Tetragonal Mn4Pt4Ni5 from first principles

This crystal was built from Co4Pt4Ni5 (I4/m) by replacing Co by Mn.

We optimised the atoms and lattice with plane-wave PBEsol, keeping the symmetry. For comparison we relaxed it with the machine-learned potential SevenNet-0 and r2SCAN.

Computing times, on virtual CPUs of a shared Intel Xeon server
Method | k-points | One run
PBEsol | 9×9×9 | 2.1 min on 2 CPUs
r2SCAN | 9×9×9 | 1.8 min on 2 CPUs
SevenNet-0 | n/a | under 1 s on 1 CPU
PBEsol+DMFT (w2dynamics) | 10×10×10 | not given
One run is the wall time to compute the 13-atom cell from scratch, at fixed geometry with those k-points, plus any analysis of its bands, orbitals and charges, which differs between methods. DMFT's k-points and times are for primitive cells, which can have fewer atoms, and one run covers its bands and all the iterations of its loop.

The properties listed below are for a state with no moment on Mn or Ni. Bulk Mn4Pt4Ni5 was computed without spin, since parallel spins gain little or nothing in it. At its relaxed geometry under PBEsol, an antiparallel start keeps its moments and ends about 10 meV per magnetic atom lower, which may be the k-mesh's error, so whether it is magnetic is left open. The formation energy's elemental references include antiferromagnetic fcc Mn. The density of states is a broadened average over interpolated bands, and can be 20% or more from the value at the Fermi level itself.

The crystal is tetragonal, I4/m (No. 87), with a = 9.216 Å, c = 3.631 Å. Its sites are Mn 8h (0.070, 0.401, 0); Ni 2a (0, 0, 0), 8h (0.462, 0.305, 0); Pt 8h (0.233, 0.146, 0).

Property | Method and value
Formation energy (eV/atom) | PBEsol gives −0.099, SevenNet-0 gives −0.063, r2SCAN gives 0.080
Volume per atom (Å³) | PBEsol gives 11.86, SevenNet-0 gives 11.88, r2SCAN gives 12.01
Bulk modulus (GPa) | SevenNet-0 gives 250
Density of states within 0.4 eV of E_F (states/eV per atom) | PBEsol gives 1.37, r2SCAN gives 1.28

It has no band gap in PBEsol, and the states at the Fermi level are mainly Ni d and Mn d. Dynamical mean-field theory (PBEsol+DMFT in w2dynamics; U = 6 eV and J = 0.76 eV on Mn d; U = 8.5 eV and J = 0.93 eV on Ni d) describes the paramagnet at 600 K. Such results depend on U and J. The paramagnet is a metal whose quasiparticles are damped, so its mass enhancement is rough. It has a mass enhancement of 1.9 and unscreened d moments of up to 1.0 μB.

At 0 K, SevenNet-0 finds a vibration that is very soft or unstable.